Crystal record: Rh4PdAl5 (P4/mmm)

The starting structure is a calculated one from the Alexandria database (agm003648802).

r2SCAN: meta-GGA DFT (our DFT code), gave the structure
PBEsol: plane-wave DFT (our DFT code), relaxed for itself
SevenNet-0: machine-learned potential, relaxed for itself

Computing times, on virtual CPUs of a shared AMD EPYC server
Method | k-points | One run
r2SCAN (our DFT code) | 12×12×2 | 60 s on 1 CPU
r2SCAN (VASP) | 12×12×2 | not given
PBEsol (our DFT code) | 12×12×2 | 35 s on 1 CPU
r2SCAN (our DFT code, second run) | 12×12×2 | 39 s on 1 CPU
HSE06 (our DFT code) | 11×11×2 | 49 s on 4 CPUs
SevenNet-0 | n/a | under 1 s on 1 CPU
One run is the wall time to compute the 10-atom cell from scratch, at fixed geometry with those k-points, plus any analysis of its bands, orbitals and charges, which differs between methods.

The density of states is a broadened average over interpolated bands, and can be 20% or more from the value at the Fermi level itself.

data_Rh4PdAl5
_symmetry_space_group_name_H-M 'P4/mmm'
_symmetry_Int_Tables_number 123
_cell_length_a 2.952
_cell_length_b 2.952
_cell_length_c 15.411
_cell_angle_alpha 90
_cell_angle_beta 90
_cell_angle_gamma 90
loop_
_atom_site_label
_atom_site_fract_x
_atom_site_fract_y
_atom_site_fract_z
Al1 0.5 0.5 0.5
Al2 0.5 0.5 0.1061
Al3 0.5 0.5 0.3036
Rh1 0 0 0.2059
Rh2 0 0 0.4026
Pd1 0 0 0

At 0 K, PBEsol finds no imaginary vibration at the zone centre.

Formation energy (eV/atom): r2SCAN gives −1.104, PBEsol gives −1.043, SevenNet-0 gives −1.074
Volume per atom (Å³): r2SCAN gives 13.43, PBEsol gives 13.34, SevenNet-0 gives 13.74
Bulk modulus (GPa): PBEsol gives 202, SevenNet-0 gives 192
Density of states at E_F (states/eV per atom): r2SCAN gives 0.25, PBEsol gives 0.26
Shear modulus (GPa): PBEsol gives 95, SevenNet-0 gives 44
Debye temperature from elasticity (K): PBEsol gives 480, SevenNet-0 gives 332
Highest phonon at Γ (cm⁻¹): PBEsol gives 404, SevenNet-0 gives 360

It has no band gap in r2SCAN. It has none in HSE06 either.